Relaxed structures: Mn2AlB2

In Mn2AlB2, one Mn atom in 12 was replaced by Ti, Fe or Re. All runs used one cell of 30 atoms, in which the atoms and the lattice relaxed.

Mn2AlB2 (P4/mbm), spin-polarized, relaxed in PBEsol:
{"group": "P4/mbm", "cell": {"a": 5.554, "c": 2.796}, "sites": [["Al", "2b", 0, 0, 0.5], ["B", "4h", 0.1145, 0.3855, 0.5], ["Mn", "4g", 0.1703, 0.6703, 0]]}

Ti substituting for Mn in Mn2AlB2 (P4/mbm), 1 in 12, spin-polarized, relaxed in PBEsol:
{"group": "Amm2", "cell": {"a": 8.523, "b": 7.844, "c": 7.897}, "sites": [["Al", "4e", 0.5, 0.2497, 0.7503], ["Al", "8f", 0.1726, 0.2479, 0.2511], ["B", "2b", 0.5, 0, 0.1146], ["B", "2b", 0.5, 0, 0.8855], ["B", "4c", 0.1679, 0, 0.1133], ["B", "4c", 0.1722, 0, 0.8882], ["B", "4e", 0.5, 0.1144, 0.4996], ["B", "8f", 0.1723, 0.1142, 0.498], ["Mn", "2a", 0, 0, 0.3224], ["Mn", "4c", 0.3356, 0, 0.3285], ["Mn", "4c", 0.3363, 0, 0.6697], ["Mn", "4d", 0, 0.1719, 0.0018], ["Mn", "8f", 0.3363, 0.1695, 0.0013], ["Ti", "2a", 0, 0, 0.6732]]}

Fe substituting for Mn in Mn2AlB2 (P4/mbm), 1 in 12, spin-polarized, relaxed in PBEsol:
{"group": "Amm2", "cell": {"a": 8.405, "b": 7.841, "c": 7.858}, "sites": [["Al", "4e", 0.5, 0.25, 0.75], ["Al", "8f", 0.1667, 0.2496, 0.7501], ["B", "2b", 0.5, 0, 0.1142], ["B", "2b", 0.5, 0, 0.8855], ["B", "4c", 0.1666, 0, 0.1138], ["B", "4c", 0.1668, 0, 0.8852], ["B", "4e", 0.5, 0.1145, 0.4997], ["B", "8f", 0.1668, 0.114, 0.5005], ["Fe", "2a", 0, 0, 0.6707], ["Mn", "2a", 0, 0, 0.3291], ["Mn", "4c", 0.3334, 0, 0.3293], ["Mn", "4c", 0.3342, 0, 0.6697], ["Mn", "4d", 0, 0.1706, 0.0005], ["Mn", "8f", 0.333, 0.1705, 0.0003]]}

Re substituting for Mn in Mn2AlB2 (P4/mbm), 1 in 12, spin-polarized, relaxed in PBEsol:
{"group": "Amm2", "cell": {"a": 8.479, "b": 7.895, "c": 7.889}, "sites": [["Al", "4e", 0.5, 0.2497, 0.7502], ["Al", "8f", 0.1726, 0.2463, 0.2505], ["B", "2b", 0.5, 0, 0.1146], ["B", "2b", 0.5, 0, 0.8854], ["B", "4c", 0.1667, 0, 0.1146], ["B", "4c", 0.1728, 0, 0.8891], ["B", "4e", 0.5, 0.1142, 0.5002], ["B", "8f", 0.1735, 0.1159, 0.4974], ["Mn", "2a", 0, 0, 0.3299], ["Mn", "4c", 0.3351, 0, 0.3289], ["Mn", "4c", 0.3361, 0, 0.6692], ["Mn", "4d", 0, 0.1705, 0.9979], ["Mn", "8f", 0.3349, 0.1695, 0.0008], ["Re", "2a", 0, 0, 0.6748]]}
